Hexagonal MoCoGe from first principles

This crystal was modelled from CrCoGe (P63/mmc) by replacing Cr by Mo.

Method
The geometry is from r2SCAN (our DFT code, 500 eV cutoff) under symmetry constraints. Single-point runs followed with PBEsol+SOC (VASP). Values from the hybrid HSE06 (our DFT code) and PBEsol (our DFT code) follow a separate relaxation.

Computing times, on virtual CPUs of a shared AMD EPYC server
Method | k-points | One run
r2SCAN (our DFT code) | 11×11×8 | 36 s on 1 CPU
PBEsol (our DFT code) | 11×11×8 | 20 s on 1 CPU
PBEsol+SOC (VASP) | 11×11×8 | not given
r2SCAN+rVV10 (VASP) | 11×11×8 | not given
TM (VASP) | 11×11×8 | not given
HSE06 (our DFT code) | 9×9×7 | 40 s on 6 CPUs
One run is the wall time to compute the 6-atom cell from scratch, at fixed geometry with those k-points, plus any analysis of its bands, orbitals and charges, which differs between methods.

The properties listed below are for a state with no moment on Co. HSE06 tends to make a metal's bands too wide and its moments too large, so a GGA is often nearer to measurement. The density of states is a broadened average over interpolated bands, and can be 20% or more from the value at the Fermi level itself. A review of the runs doubts the density of states from r2SCAN (our DFT code), as a missing or small moment may come from starting with too little spin, or none.

Properties
Formation energy (eV/atom): r2SCAN gives 0.058, HSE06 gives 0.204, PBEsol gives −0.116
Volume per atom (Å³): r2SCAN gives 13.14, HSE06 gives 12.95, PBEsol gives 12.97
Bulk modulus (GPa): HSE06 gives 251, PBEsol gives 241
Density of states at E_F (states/eV per atom): r2SCAN gives 1.03, HSE06 gives 0.64, PBEsol gives 1.10, PBEsol+SOC gives 1.12
Shear modulus (GPa): HSE06 gives 60, PBEsol gives 71
Debye temperature from elasticity (K): HSE06 gives 356, PBEsol gives 385
Highest phonon at Γ (cm⁻¹): r2SCAN gives 289, HSE06 gives 289, PBEsol gives 292

It has no band gap in r2SCAN, and the states at the Fermi level are mainly Mo d and Co d. It has none in HSE06 either.

Stability
At 0 K, r2SCAN finds it unstable, with imaginary vibration at the zone centre (down to 109i cm⁻¹). In r2SCAN it is unstable against its elements.

Structure
The crystal is hexagonal, P63/mmc (No. 194), with a = 4.138 Å, c = 5.316 Å. Its sites are Mo 2a (0, 0, 0); Co 2c (1/3, 2/3, 1/4); Ge 2d (2/3, 1/3, 1/4).